Relaxed structures: XeF4

Shear strain was applied to XeF4 between [001] and [110]. The strain is the decrease of the right angle between them, in hundredths of a radian. Only the atoms relaxed in the strained cells.

XeF4 (I4/m), relaxed in rVV10 (our DFT code):
{"group": "I4/m", "cell": {"a": 5.475, "c": 5.234}, "sites": [["F", "8h", 0.1816, 0.3181, 0.5], ["Xe", "2a", 0, 0, 0]]}

XeF4 (I4/m), relaxed in r2SCAN+D3(BJ) (our DFT code):
{"group": "I4/m", "cell": {"a": 5.466, "c": 5.209}, "sites": [["F", "8h", 0.1769, 0.6874, 0], ["Xe", "2a", 0, 0, 0]]}

XeF4 (I4/m), +1.5% shear strain between [001] and [110], relaxed in HSE06+D3 (VASP):
{"group": "P-1", "cell": {"a": 4.77, "b": 4.803, "c": 4.803, "alpha": 110.71, "beta": 108.57, "gamma": 108.57}, "sites": [["F", "2i", 0.1263, 0.3003, 0.8236], ["F", "2i", 0.4767, 0.1748, 0.301], ["Xe", "1a", 0, 0, 0]]}

XeF4 (I4/m), +1.5% shear strain between [001] and [110], relaxed in rVV10 (our DFT code):
{"group": "P-1", "cell": {"a": 4.641, "b": 4.673, "c": 4.673, "alpha": 111.91, "beta": 107.98, "gamma": 107.98}, "sites": [["F", "2i", 0.1365, 0.317, 0.8168], ["F", "2i", 0.4998, 0.8185, 0.682], ["Xe", "1a", 0, 0, 0]]}

XeF4 (I4/m), +1.5% shear strain between [001] and [110], relaxed in r2SCAN+D3(BJ) (our DFT code):
{"group": "P-1", "cell": {"a": 4.63, "b": 4.663, "c": 4.663, "alpha": 112.05, "beta": 107.91, "gamma": 107.91}, "sites": [["F", "2i", 0.1356, 0.311, 0.8217], ["F", "2i", 0.4893, 0.1764, 0.312], ["Xe", "1a", 0, 0, 0]]}

XeF4 (I4/m), +3% shear strain between [001] and [110], relaxed in HSE06+D3 (VASP):
{"group": "P-1", "cell": {"a": 4.736, "b": 4.804, "c": 4.804, "alpha": 110.71, "beta": 108.28, "gamma": 108.28}, "sites": [["F", "2i", 0.1264, 0.2991, 0.8224], ["F", "2i", 0.4767, 0.1741, 0.3004], ["Xe", "1a", 0, 0, 0]]}

XeF4 (I4/m), +3% shear strain between [001] and [110], relaxed in rVV10 (our DFT code):
{"group": "P-1", "cell": {"a": 4.608, "b": 4.673, "c": 4.673, "alpha": 111.9, "beta": 107.69, "gamma": 107.69}, "sites": [["F", "2i", 0.1365, 0.3157, 0.8155], ["F", "2i", 0.4998, 0.8188, 0.6824], ["Xe", "1a", 0, 0, 0]]}

XeF4 (I4/m), +3% shear strain between [001] and [110], relaxed in r2SCAN+D3(BJ) (our DFT code):
{"group": "P-1", "cell": {"a": 4.598, "b": 4.663, "c": 4.663, "alpha": 112.04, "beta": 107.62, "gamma": 107.62}, "sites": [["F", "2i", 0.1357, 0.3095, 0.8203], ["F", "2i", 0.4892, 0.1759, 0.3115], ["Xe", "1a", 0, 0, 0]]}

XeF4 (I4/m), +4.5% shear strain between [001] and [110], relaxed in HSE06+D3 (VASP):
{"group": "P-1", "cell": {"a": 4.702, "b": 4.804, "c": 4.804, "alpha": 110.7, "beta": 107.98, "gamma": 107.98}, "sites": [["F", "2i", 0.1265, 0.2979, 0.8213], ["F", "2i", 0.4767, 0.1736, 0.2999], ["Xe", "1a", 0, 0, 0]]}

XeF4 (I4/m), +4.5% shear strain between [001] and [110], relaxed in rVV10 (our DFT code):
{"group": "P-1", "cell": {"a": 4.576, "b": 4.674, "c": 4.674, "alpha": 111.9, "beta": 107.39, "gamma": 107.39}, "sites": [["F", "2i", 0.1365, 0.3144, 0.8142], ["F", "2i", 0.4999, 0.8192, 0.6828], ["Xe", "1a", 0, 0, 0]]}

XeF4 (I4/m), +4.5% shear strain between [001] and [110], relaxed in r2SCAN+D3(BJ) (our DFT code):
{"group": "P-1", "cell": {"a": 4.566, "b": 4.663, "c": 4.663, "alpha": 112.04, "beta": 107.32, "gamma": 107.32}, "sites": [["F", "2i", 0.1357, 0.3081, 0.8189], ["F", "2i", 0.4892, 0.1755, 0.311], ["Xe", "1a", 0, 0, 0]]}
